Relaxed structures: VPd3

Films of VPd3 with (111) faces were cut to different thicknesses. Each has the bulk's composition, and bare surfaces. The in-plane lattice was held at the bulk's, and all atoms relaxed.

VPd3 (Pm-3m), spin-polarized, relaxed in r2SCAN+rVV10:
{"group": "Pm-3m", "cell": {"a": 3.86}, "sites": [["Pd", "3c", 0, 0.5, 0.5], ["V", "1a", 0, 0, 0]]}

The (111) surface of VPd3 (Pm-3m), 4.4 Å film, spin-polarized, relaxed in r2SCAN:
8
Lattice="5.4817 0 0 -2.7408 4.7473 0 0 0 15.216" pbc="T T F"
Pd 0 1.59 6.447
Pd -1.364 3.952 6.447
Pd 1.364 3.952 6.447
V 2.741 1.582 6.757
V 0 3.165 8.459
Pd 1.377 0.795 8.769
Pd 4.105 0.795 8.769
Pd 2.741 3.157 8.769

The (111) surface of VPd3 (Pm-3m), 4.4 Å film, spin-polarized, relaxed in PBEsol:
8
Lattice="5.428 0 0 -2.714 4.7008 0 0 0 15.216" pbc="T T F"
Pd 0 1.587 6.466
Pd -1.34 3.907 6.466
Pd 1.34 3.907 6.466
V 2.714 1.567 6.811
V 0 3.134 8.405
Pd 1.374 0.793 8.75
Pd 4.054 0.793 8.75
Pd 2.714 3.114 8.75

The (111) surface of VPd3 (Pm-3m), 4.4 Å film, spin-polarized, relaxed in r2SCAN+rVV10:
8
Lattice="5.4586 0 0 -2.7293 4.7273 0 0 0 15.216" pbc="T T F"
Pd 0 1.582 6.449
Pd -1.359 3.936 6.449
Pd 1.359 3.936 6.449
V 2.729 1.576 6.753
V 0 3.152 8.463
Pd 1.37 0.791 8.767
Pd 4.088 0.791 8.767
Pd 2.729 3.145 8.767

The (111) surface of VPd3 (Pm-3m), 6.6 Å film, spin-polarized, relaxed in r2SCAN:
12
Lattice="5.4817 0 0 -2.7408 4.7473 0 0 0 17.432" pbc="T T F"
Pd 0 1.606 6.487
Pd -1.35 3.944 6.487
Pd 1.35 3.944 6.487
V 2.741 1.582 6.576
Pd 1.37 0.791 8.716
Pd 4.111 0.791 8.716
V 0 3.165 8.716
Pd 2.741 3.165 8.716
V 0 0 10.856
Pd -1.35 2.385 10.945
Pd 1.35 2.385 10.945
Pd 0 4.724 10.945

The (111) surface of VPd3 (Pm-3m), 6.6 Å film, spin-polarized, relaxed in PBEsol (doubtful):
12
Lattice="5.428 0 0 -2.714 4.7008 0 0 0 17.432" pbc="T T F"
Pd 0 1.597 6.513
Pd -1.331 3.902 6.513
Pd 1.331 3.902 6.513
V 2.714 1.567 6.636
Pd 1.357 0.783 8.716
Pd 4.071 0.783 8.716
V 0 3.134 8.716
Pd 2.714 3.134 8.716
V 0 0 10.796
Pd -1.331 2.365 10.919
Pd 1.331 2.365 10.919
Pd 0 4.671 10.919

The (111) surface of VPd3 (Pm-3m), 6.6 Å film, spin-polarized, relaxed in r2SCAN+rVV10:
12
Lattice="5.4586 0 0 -2.7293 4.7273 0 0 0 17.432" pbc="T T F"
Pd 0 1.598 6.494
Pd -1.345 3.928 6.494
Pd 1.345 3.928 6.494
V 2.729 1.576 6.577
Pd 1.365 0.788 8.716
Pd 4.094 0.788 8.716
V 0 3.152 8.716
Pd 2.729 3.152 8.716
V 0 0 10.855
Pd -1.345 2.375 10.938
Pd 1.345 2.375 10.938
Pd 0 4.705 10.938

The (111) surface of VPd3 (Pm-3m), 8.9 Å film, spin-polarized, relaxed in r2SCAN:
16
Lattice="5.4817 0 0 -2.7408 4.7473 0 0 0 19.6479" pbc="T T F"
Pd 0 1.597 6.46
Pd -1.358 3.949 6.46
Pd 1.358 3.949 6.46
V 2.741 1.582 6.604
V 0 3.165 8.561
Pd 1.361 0.786 8.725
Pd 4.121 0.786 8.725
Pd 2.741 3.176 8.725
Pd -1.361 2.379 10.923
Pd 1.361 2.379 10.923
Pd 0 4.736 10.923
V 0 0 11.087
V 2.741 1.582 13.044
Pd 0 1.568 13.188
Pd -1.383 3.963 13.188
Pd 1.383 3.963 13.188

The (111) surface of VPd3 (Pm-3m), 8.9 Å film, spin-polarized, relaxed in r2SCAN+rVV10:
16
Lattice="5.4586 0 0 -2.7293 4.7273 0 0 0 19.6479" pbc="T T F"
Pd 0 1.59 6.474
Pd -1.352 3.932 6.474
Pd 1.352 3.932 6.474
V 2.729 1.576 6.607
V 0 3.152 8.569
Pd 1.355 0.782 8.73
Pd 4.103 0.782 8.73
Pd 2.729 3.162 8.73
Pd -1.355 2.369 10.918
Pd 1.355 2.369 10.918
Pd 0 4.716 10.918
V 0 0 11.079
V 2.729 1.576 13.041
Pd 0 1.562 13.174
Pd -1.377 3.947 13.174
Pd 1.377 3.947 13.174

The (111) surface of VPd3 (Pm-3m), 11.1 Å film, spin-polarized, relaxed in r2SCAN:
20
Lattice="5.4817 0 0 -2.7408 4.7473 0 0 0 21.8639" pbc="T T F"
Pd 0 1.6 6.449
Pd -1.355 3.947 6.449
Pd 1.355 3.947 6.449
V 2.741 1.582 6.598
V 0 3.165 8.564
Pd 1.36 0.785 8.714
Pd 4.122 0.785 8.714
Pd 2.741 3.177 8.714
V 0 0 10.932
Pd 2.741 0 10.932
Pd -1.37 2.374 10.932
Pd 1.37 2.374 10.932
Pd 0 1.57 13.15
Pd -1.381 3.962 13.15
Pd 1.381 3.962 13.15
V 2.741 1.582 13.3
V 0 3.165 15.266
Pd 1.386 0.8 15.415
Pd 4.096 0.8 15.415
Pd 2.741 3.147 15.415

The (111) surface of VPd3 (Pm-3m), 11.1 Å film, spin-polarized, relaxed in PBEsol:
20
Lattice="5.428 0 0 -2.714 4.7008 0 0 0 21.8639" pbc="T T F"
Pd 0 1.592 6.503
Pd -1.335 3.905 6.503
Pd 1.335 3.905 6.503
V 2.714 1.567 6.637
V 0 3.134 8.546
Pd 1.356 0.783 8.739
Pd 4.072 0.783 8.739
Pd 2.714 3.135 8.739
V 0 0 10.932
Pd 2.714 0 10.932
Pd -1.357 2.35 10.932
Pd 1.357 2.35 10.932
Pd 0 1.566 13.125
Pd -1.358 3.918 13.125
Pd 1.358 3.918 13.125
V 2.714 1.567 13.318
V 0 3.134 15.227
Pd 1.379 0.796 15.361
Pd 4.049 0.796 15.361
Pd 2.714 3.109 15.361

The (111) surface of VPd3 (Pm-3m), 11.1 Å film, spin-polarized, relaxed in r2SCAN+rVV10:
20
Lattice="5.4586 0 0 -2.7293 4.7273 0 0 0 21.8639" pbc="T T F"
Pd 0 1.593 6.465
Pd -1.35 3.931 6.465
Pd 1.35 3.931 6.465
V 2.729 1.576 6.603
V 0 3.152 8.575
Pd 1.354 0.782 8.723
Pd 4.104 0.782 8.723
Pd 2.729 3.163 8.723
V 0 0 10.932
Pd 2.729 0 10.932
Pd -1.365 2.364 10.932
Pd 1.365 2.364 10.932
Pd 0 1.564 13.141
Pd -1.375 3.945 13.141
Pd 1.375 3.945 13.141
V 2.729 1.576 13.289
V 0 3.152 15.261
Pd 1.379 0.796 15.399
Pd 4.079 0.796 15.399
Pd 2.729 3.135 15.399
